Computed properties of Pb2ZrSnO6 (Fm-3m)

Pb2ZrSnO6 was derived from Pb2ZrTiO6 (Fm-3m; itself made from PbTiO3 by substitution) by replacing Ti by Sn.

Structure relaxed by PBEsol in the program VASP. Relaxed separately: the machine-learned potential MACE-MPA-0.

Computing times, on virtual CPUs of a shared server
Method | k-points | One run
PBEsol (VASP) | 7×7×7 | 2.5 min on 1 CPU
MACE-MPA-0 | n/a | under 1 s on 1 CPU
One run is the wall time to compute the 10-atom cell from scratch, at fixed geometry with those k-points, plus any analysis of its bands, orbitals and charges, which differs between methods.

A machine-learned potential finds that this structure, once disturbed, distorts and gains at least 32 meV per atom. Spin-orbit coupling is left out of the properties listed below, though the crystal holds Pb.

The crystal is cubic (Fm-3m). Its primitive cell in POSCAR format:
Pb2ZrSnO6
1.0
0 4.1069 4.1069
4.1069 0 4.1069
4.1069 4.1069 0
O Sn Zr Pb
6 1 1 2
Direct
0.2513 0.7487 0.2513
0.2513 0.2513 0.7487
0.7487 0.2513 0.2513
0.7487 0.2513 0.7487
0.7487 0.7487 0.2513
0.2513 0.7487 0.7487
0.5 0.5 0.5
0 0 0
0.25 0.25 0.25
0.75 0.75 0.75

Zr has 6 O at 2.06 Å; Sn has 6 O at 2.04 Å.

Method | Band gap (eV) | Formation energy (eV/atom) | Volume per atom (Å³) | Harmonic-mean electron mass (m_e)
PBEsol | 2.49 | −2.021 | 13.85 | 0.274
MACE-MPA-0 | n/a | −2.040 | 14.42 | n/a

In PBEsol the gap is direct; the valence edge is mainly O p; the conduction edge is mainly Pb p.

At 0 K, MACE-MPA-0 finds it unstable, with imaginary vibration at the zone centre (down to 166i cm⁻¹).